Relaxed structures: TiTaW2

In TiTaW2, one Ta atom in 8 was replaced by Sc or Hf. All runs used one cell of 32 atoms, in which the atoms and the lattice relaxed.

Sc substituting for Ta in TiTaW2 (Pmmm), 1 in 8, relaxed in PBEsol (VASP):
{"group": "Immm", "cell": {"a": 8.991, "b": 9.048, "c": 12.688}, "sites": [["Sc", "2a", 0, 0, 0], ["Ta", "2b", 0, 0.5, 0.5], ["Ta", "2c", 0, 0, 0.5], ["Ta", "2d", 0, 0.5, 0], ["Ta", "4i", 0, 0, 0.2507], ["Ta", "4j", 0, 0.5, 0.2511], ["Ti", "8l", 0, 0.2492, 0.375], ["Ti", "8l", 0, 0.2521, 0.1271], ["W", "8k", 0.25, 0.25, 0.25], ["W", "8m", 0.2475, 0.5, 0.3737], ["W", "8m", 0.2497, 0.5, 0.1247], ["W", "8n", 0.25, 0.2483, 0]]}

Hf substituting for Ta in TiTaW2 (Pmmm), 1 in 8, relaxed in PBEsol (VASP):
{"group": "Immm", "cell": {"a": 8.976, "b": 9.066, "c": 12.694}, "sites": [["Hf", "2a", 0, 0, 0], ["Ta", "2b", 0, 0.5, 0.5], ["Ta", "2c", 0, 0, 0.5], ["Ta", "2d", 0, 0.5, 0], ["Ta", "4i", 0, 0, 0.2498], ["Ta", "4j", 0, 0.5, 0.2513], ["Ti", "8l", 0, 0.2487, 0.3751], ["Ti", "8l", 0, 0.2529, 0.1268], ["W", "8k", 0.25, 0.25, 0.25], ["W", "8m", 0.2477, 0.5, 0.3739], ["W", "8m", 0.25, 0.5, 0.1248], ["W", "8n", 0.2498, 0.2509, 0.5]]}
